Crystal record: CsPdCrF6 (Imma)

The starting structure is that of CsCuRhF6 (Imma), with Cu replaced by Cr, and Rh replaced by Pd.

Method
VASP relaxed the atoms and the lattice in PBE+U, with PBE PAW potentials (F, Cr_pv, Pd, Cs_sv), a 520 eV cutoff, Gaussian smearing of 0.05 eV, U = 3.7 eV on Cr d and 4×4×4 k-points along the computed cell's own vectors. r2SCAN was run once at that geometry, with no U, from the same starting spins. Its potential for Cr has the 3p shell in the core. The spins are collinear and spin–orbit coupling is left out, so no moment has an orbital part. An atom's moment is the part within a sphere round it, so the atoms' moments needn't add up to the cell's. In a test, such moments on V to Ni lay typically 0.2 to 0.4 μB from measured ordered moments. In a test, a search of spin orders like the one below ended with antiparallel spins for three in four known antiferromagnets, and with parallel ones for seven in eight ferromagnets.

Computing times, on virtual CPUs of a shared Intel Xeon server
Method | k-points | Work | Runs | Total CPU time
PBE+U (VASP) | 4×4×4 | 1 cell of 18 atoms, relaxed | 6 | 6.3 h
r2SCAN (VASP) | 4×4×4 | 1 cell of 18 atoms, fixed geometry | 1 | 2.1 h
A total includes any relaxation, mostly from another method's geometry, and further runs for band edges, spin states, other properties or references, whose cells and meshes can differ.

The PBE+U formation energy is against the pure elements, each relaxed by the same method but with no U on Cr. It includes the fitted corrections of Wang et al. (2021) that the Materials Project uses: −0.462 eV for each F and −1.999 eV for each Cr. In a test on known compounds, such values lay typically 0.05 eV per atom from measured enthalpies, and over 0.18 in one case of ten. It doesn't show whether the crystal is stable against other compounds.

Structure
The crystal is orthorhombic (Imma). Its 18-atom cell in extended XYZ format, in Å:
18
Lattice="-3.8097 3.8155 5.346 3.8097 -3.8155 5.346 3.8097 3.8155 -5.346" pbc="T T T"
F 0 5.723 1.039
F 3.81 1.908 2.216
F 2.119 3.291 4.012
F 1.691 4.34 -1.334
F -2.119 3.291 4.012
F 2.119 0.525 4.012
F 3.81 -1.908 4.307
F 0 1.908 3.13
F 1.691 0.525 1.334
F 2.119 -0.525 6.68
F 5.928 0.525 1.334
F 1.691 3.291 1.334
Cr -1.905 1.908 2.673
Cr 1.905 1.908 2.673
Pd 0 3.815 0
Pd 0 0 0
Cs 0 1.908 6.603
Cs 3.81 1.908 -1.257

Spin moments in μB, in the same order of atoms:
PBE+U: −0.17 0.00 −0.06 −0.06 −0.06 −0.06 −0.17 0.00 −0.06 −0.06 −0.06 −0.06 2.87 2.87 −1.48 −1.48 0.00 0.00
r2SCAN: −0.15 0.01 −0.05 −0.05 −0.05 −0.05 −0.15 0.01 −0.05 −0.05 −0.05 −0.05 2.83 2.83 −1.56 −1.56 0.00 0.00

Results
Property | Method and value
Net spin moment of the 18-atom cell | PBE+U gives 2.00 μB, r2SCAN gives 2.00 μB
Formation energy | PBE+U gives −2.565 eV/atom
Volume | PBE+U gives 17.27 Å³ per atom

In PBE+U the state given has antiparallel spins that don't cancel, and a gap at the computed k-points. Its spins started with sizes of 4 μB on Cr. The crystal was first relaxed from a start with parallel spins, and one other pattern of signs was then tried at that geometry. The first state is the one given. The other had antiparallel spins that cancel, and lay 269 meV per atom of Cr above it. An order that wasn't tried may lie lower. The relaxation kept the symmetry of the atoms and their starting spins. Any distortions of under 0.02 Å were then averaged out.